Relaxed structures: In2GaAs3

One point defect at a time was put into In2GaAs3: Ga vacancy; As vacancy (next to 4 In); Ga-on-In antisite. The perfect cell has 30 atoms. Its lattice was held, and the atoms relaxed.

A neutral As vacancy (next to 4 In) in In2GaAs3 (I-4m2), 30-atom cell, relaxed in PBEsol (Quantum ESPRESSO):
{"group": "I-4", "cell": {"a": 9.402, "c": 17.881}, "sites": [["As", "4f", 0, 0.5, 0.5765], ["As", "8g", 0.093, 0.7982, 0.4229], ["As", "8g", 0.0981, 0.7974, 0.0759], ["As", "8g", 0.1252, 0.806, 0.7538], ["Ga", "2a", 0, 0, 0], ["Ga", "8g", 0.105, 0.2967, 0.5023], ["In", "4e", 0, 0, 0.3329], ["In", "8g", 0.0784, 0.3458, 0.1658], ["In", "8g", 0.0928, 0.2945, 0.8356]]}

A neutral Ga-on-In antisite in In2GaAs3 (I-4m2), 30-atom cell, relaxed in PBEsol (Quantum ESPRESSO):
30
Lattice="-4.2048 -8.4096 0 8.4096 -4.2048 0 2.1024 -6.3072 8.9405" pbc="T T T"
As 0.015 -10.527 1.323
As 4.205 -10.512 1.341
As -0.015 -6.292 1.323
As 4.184 -6.321 1.362
As 0.021 -2.088 1.362
In -2.066 -10.5 2.934
In 2.095 -10.483 2.929
In 6.315 -10.541 2.929
In 2.066 -6.32 2.934
In 6.307 -6.307 2.909
As 2.135 -12.609 4.466
As 6.274 -8.415 4.466
As 2.102 -4.205 4.479
As 6.428 -12.62 4.551
As 1.981 -8.404 4.551
In 0.02 -12.574 6.025
In 4.248 -12.631 6.027
Ga 0 -8.41 6.039
In 4.162 -8.393 6.027
In 8.389 -8.45 6.025
As 8.404 -10.62 7.527
As 0.006 -10.404 7.527
As -0.004 -14.69 7.595
As 4.209 -14.744 7.595
As 4.205 -10.512 7.587
Ga 2.102 -14.717 8.935
Ga 6.327 -14.707 8.926
Ga 2.098 -10.48 8.921
Ga 6.312 -10.544 8.921
Ga 10.492 -10.522 8.926
